Crystal record: LiZr2NiIn (Cmmm)

The starting structure is that of Sc2Ni2In (P4/mbm), with Sc replaced by Zr and half of the Ni replaced by Li in one ordered arrangement.

We optimised the atoms and lattice with plane-wave PBE in GPAW, keeping the symmetry. For comparison we relaxed it with the machine-learned potential MACE-MPA-0 and LAK (VASP).

Computing times, on virtual CPUs of a shared server
Method | k-points | One run
PBE (GPAW) | 4×4×9 | 4.3 min on 4 CPUs
LAK (VASP) | 4×4×9 | not given
MACE-MPA-0 | n/a | under 1 s on 1 CPU
One run is the wall time to compute the 10-atom cell from scratch, at fixed geometry with those k-points, plus any analysis of its bands, orbitals and charges, which differs between methods.

The density of states is a broadened average over interpolated bands, and can be 20% or more from the value at the Fermi level itself. The properties listed below are for a state with no moment on Ni. The k-mesh alone can make changes of about 3% in the density of states, so its trend here is hardly resolved.

The crystal is orthorhombic (Cmmm). Its primitive cell in fractional coordinates:
a, b, c = 7.269, 7.269, 3.504 Å; α, β, γ = 90°, 90°, 91.68°
Li 0.1243 0.8757 0
Li 0.8757 0.1243 0
Ni 0.6226 0.6226 0
Ni 0.3774 0.3774 0
Zr 0.3407 0.6593 0.5
Zr 0.8059 0.8059 0.5
Zr 0.1941 0.1941 0.5
Zr 0.6593 0.3407 0.5
In 0 0.5 0
In 0.5 0 0

Property | PBE | MACE-MPA-0 | LAK
Formation energy (eV/atom) | −0.232 | −0.233 | −0.208
Volume per atom (Å³) | 18.51 | 18.66 | 19.07
Bulk modulus (GPa) | n/a | 55 | n/a
Density of states at E_F (states/eV per atom) | 0.85 | n/a | 0.72
Shear modulus (GPa) | n/a | 30 | n/a
Debye temperature from elasticity (K) | n/a | 268 | n/a

It has no band gap in PBE, and the states at the Fermi level are mainly Zr d and Ni d.

At 0 K, PBE in the program VASP finds no imaginary vibration at the zone centre, though MACE-MPA-0 finds it unstable, with imaginary vibration in a supercell of 40 atoms (down to 58i cm⁻¹).